Tetragonal CsRb2In9 from first principles

CsRb2In9 was derived from CsIn3 (I-4m2) by replacing 66.7% of the Cs by Rb in an ordered pattern.

How was it computed?
We optimised the atoms and lattice with plane-wave PBEsol in VASP, keeping the symmetry. For comparison we relaxed it with the machine-learned potential PET-MAD-S 1.6 and r2SCAN (VASP).

Computing times, on virtual CPUs of a shared Intel Xeon server
Method | k-points | One run
PBEsol (VASP) | 4×4×4 | 2.9 min on 2 CPUs
r2SCAN (VASP) | 4×4×4 | 3.4 min on 6 CPUs
HSE06 (VASP) | 4×4×4 | 12 min on 16 CPUs
PET-MAD-S 1.6 | n/a | under 1 s on 1 CPU
One run is the wall time to compute the 12-atom cell from scratch, at fixed geometry with those k-points, plus any analysis of its bands, orbitals and charges, which differs between methods. HSE06 (VASP) takes its exact exchange from every second k-point along each axis.

Where are the atoms?
The crystal is tetragonal (I-4m2). Its primitive cell in extended XYZ format, in Å:
12
Lattice="0 -7.0295 0 0 0 7.0295 -8.3585 -3.5148 -3.5148" pbc="T T T"
In 0 -3.515 3.515
In -4.696 -4.962 3.515
In -3.662 -7.03 1.448
In -4.696 -2.067 3.515
In -3.662 -7.03 -1.448
In -1.825 -5.63 3.515
In -6.534 -7.03 2.115
In -1.825 -1.4 3.515
In -6.534 -7.03 -2.115
Cs 0 0 0
Rb -6.261 -3.515 0
Rb -2.098 -3.515 0

What does the calculation predict?
Property | Method and value
Band gap (eV) | PBEsol gives 0.06
Formation energy (eV/atom) | PBEsol gives −0.135, PET-MAD-S 1.6 gives −0.258, r2SCAN gives −0.256
Volume per atom (Å³) | PBEsol gives 34.42, PET-MAD-S 1.6 gives 34.53, r2SCAN gives 35.37
Bulk modulus (GPa) | PET-MAD-S 1.6 gives 26

What is known of its stability?
At 0 K, PET-MAD-S 1.6 finds no imaginary vibration in a supercell of 48 atoms. Its PBEsol energy of mixing from CsIn3 and RbIn3 in the I-4m2 structure is +4 meV/atom.